Y4In3Cu (Im-3m)

This crystal was derived from YCu (Pm-3m) by replacing 75% of the Cu by In in an ordered pattern.

r2SCAN: meta-GGA DFT (our DFT code), gave the structure
PBEsol: plane-wave DFT (VASP), relaxed for itself
SevenNet-l3i5: machine-learned potential, relaxed for itself
TPSS: meta-GGA DFT (VASP), at the r2SCAN geometry

Computing times, on virtual CPUs of a shared Intel Xeon (Granite Rapids) server
Method | k-points | One run
r2SCAN (our DFT code) | 8×8×8 | 94 s on 1 CPU
PBEsol (VASP) | 8×8×8 | not given
TPSS (VASP) | 8×8×8 | not given
SevenNet-l3i5 | n/a | under 1 s on 1 CPU
One run is the wall time to compute the 8-atom cell from scratch, at fixed geometry with those k-points, plus any analysis of its bands, orbitals and charges, which differs between methods.

The density of states is a broadened average over interpolated bands, and can be 20% or more from the value at the Fermi level itself.

The crystal is cubic (Im-3m). Its primitive cell in POSCAR format:
Y4In3Cu
1.0
3.7029 3.7029 3.7029
-3.7029 3.7029 -3.7029
-3.7029 -3.7029 3.7029
In Cu Y
3 1 4
Direct
0.5 0 0
0.5 0.5 0.5
0 0 0.5
0 0.5 0
0 0 0
0 0.5 0.5
0.5 0 0.5
0.5 0.5 0

Property | r2SCAN | PBEsol | SevenNet-l3i5 | TPSS
Formation energy (eV/atom) | −0.498 | −0.434 | −0.424 | n/a
Volume per atom (Å³) | 25.39 | 24.45 | 25.76 | n/a
Bulk modulus (GPa) | 66 | 68 | 61 | n/a
Density of states within 0.4 eV of E_F (states/eV per atom) | 0.63 | 0.73 | n/a | 0.73
Shear modulus (GPa) | 32 | 32 | 17 | n/a
Debye temperature from elasticity (K) | 256 | 253 | 189 | n/a

It has no band gap in r2SCAN, and the states at the Fermi level are mainly Y d.

At 0 K, SevenNet-l3i5 finds it unstable, with imaginary vibration at the zone centre (down to 60i cm⁻¹). Its r2SCAN energy of mixing from YCu and YIn in the Pm-3m structure is +29 meV/atom.